Relaxed structures: TiZrN2

A uniaxial stress strained TiZrN2 along [010]. Positive strain is tensile. Indices refer to the conventional cell of the ordered crystal (C2/m). On the cubic axes of the simpler crystal in which Zr and Ti aren't told apart, [010] is of the type <110>. The atoms and the rest of the lattice relaxed, so that the only stress is the imposed one.

TiZrN2 (C2/m), -0.8% uniaxial strain along [010], relaxed in r2SCAN (VASP):
{"group": "C2/m", "cell": {"a": 13.714, "b": 3.1, "c": 6.269, "beta": 103.31}, "sites": [["N", "4i", 0.0042, 0.5, 0.7636], ["N", "4i", 0.1668, 0, 0.0697], ["N", "4i", 0.1674, 0, 0.5932], ["Ti", "2a", 0, 0, 0], ["Ti", "4i", 0.1655, 0.5, 0.8394], ["Zr", "2c", 0, 0, 0.5], ["Zr", "4i", 0.1661, 0.5, 0.3238]]}

TiZrN2 (C2/m), -0.8% uniaxial strain along [010], relaxed in PBEsol (VASP):
{"group": "C2/m", "cell": {"a": 13.607, "b": 3.076, "c": 6.223, "beta": 103.31}, "sites": [["N", "4i", 0.0046, 0.5, 0.7647], ["N", "4i", 0.1667, 0, 0.0691], ["N", "4i", 0.1674, 0, 0.5942], ["Ti", "2a", 0, 0, 0], ["Ti", "4i", 0.1659, 0.5, 0.8389], ["Zr", "2c", 0, 0, 0.5], ["Zr", "4i", 0.166, 0.5, 0.3246]]}

TiZrN2 (C2/m), +0.8% uniaxial strain along [010], relaxed in r2SCAN (VASP):
{"group": "C2/m", "cell": {"a": 13.681, "b": 3.15, "c": 6.234, "beta": 103.31}, "sites": [["N", "4i", 0.0043, 0.5, 0.7625], ["N", "4i", 0.1668, 0, 0.0706], ["N", "4i", 0.1674, 0, 0.592], ["Ti", "2a", 0, 0, 0], ["Ti", "4i", 0.1658, 0.5, 0.8397], ["Zr", "2c", 0, 0, 0.5], ["Zr", "4i", 0.166, 0.5, 0.3235]]}

TiZrN2 (C2/m), +0.8% uniaxial strain along [010], relaxed in PBEsol (VASP):
{"group": "C2/m", "cell": {"a": 13.58, "b": 3.125, "c": 6.183, "beta": 103.29}, "sites": [["N", "4i", 0.0048, 0.5, 0.7638], ["N", "4i", 0.1667, 0, 0.0699], ["N", "4i", 0.1675, 0, 0.5932], ["Ti", "2a", 0, 0, 0], ["Ti", "4i", 0.1661, 0.5, 0.8389], ["Zr", "2c", 0, 0, 0.5], ["Zr", "4i", 0.1658, 0.5, 0.3243]]}

TiZrN2 (C2/m), +1.6% uniaxial strain along [010], relaxed in r2SCAN (VASP):
{"group": "C2/m", "cell": {"a": 13.662, "b": 3.175, "c": 6.217, "beta": 103.31}, "sites": [["N", "4i", 0.0044, 0.5, 0.762], ["N", "4i", 0.1668, 0, 0.071], ["N", "4i", 0.1674, 0, 0.5914], ["Ti", "2a", 0, 0, 0], ["Ti", "4i", 0.1659, 0.5, 0.8398], ["Zr", "2c", 0, 0, 0.5], ["Zr", "4i", 0.1659, 0.5, 0.3233]]}

TiZrN2 (C2/m), +1.6% uniaxial strain along [010], relaxed in PBEsol (VASP):
{"group": "C2/m", "cell": {"a": 13.564, "b": 3.15, "c": 6.165, "beta": 103.28}, "sites": [["N", "4i", 0.0048, 0.5, 0.7634], ["N", "4i", 0.1667, 0, 0.0702], ["N", "4i", 0.1675, 0, 0.5927], ["Ti", "2a", 0, 0, 0], ["Ti", "4i", 0.1662, 0.5, 0.8389], ["Zr", "2c", 0, 0, 0.5], ["Zr", "4i", 0.1657, 0.5, 0.3242]]}

TiZrN2 (C2/m), +1.6% uniaxial strain along [010], other dimensions held, relaxed in r2SCAN (VASP):
{"group": "C2/m", "cell": {"a": 13.698, "b": 3.175, "c": 6.25, "beta": 103.31}, "sites": [["N", "4i", 0.0043, 0.5, 0.7618], ["N", "4i", 0.1668, 0, 0.071], ["N", "4i", 0.1674, 0, 0.5912], ["Ti", "2a", 0, 0, 0], ["Ti", "4i", 0.1658, 0.5, 0.8401], ["Zr", "2c", 0, 0, 0.5], ["Zr", "4i", 0.166, 0.5, 0.323]]}

TiZrN2 (C2/m), +1.6% uniaxial strain along [010], other dimensions held, relaxed in PBEsol (VASP):
{"group": "C2/m", "cell": {"a": 13.595, "b": 3.15, "c": 6.203, "beta": 103.3}, "sites": [["N", "4i", 0.0047, 0.5, 0.7632], ["N", "4i", 0.1667, 0, 0.0702], ["N", "4i", 0.1675, 0, 0.5925], ["Ti", "2a", 0, 0, 0], ["Ti", "4i", 0.1661, 0.5, 0.8393], ["Zr", "2c", 0, 0, 0.5], ["Zr", "4i", 0.1659, 0.5, 0.324]]}
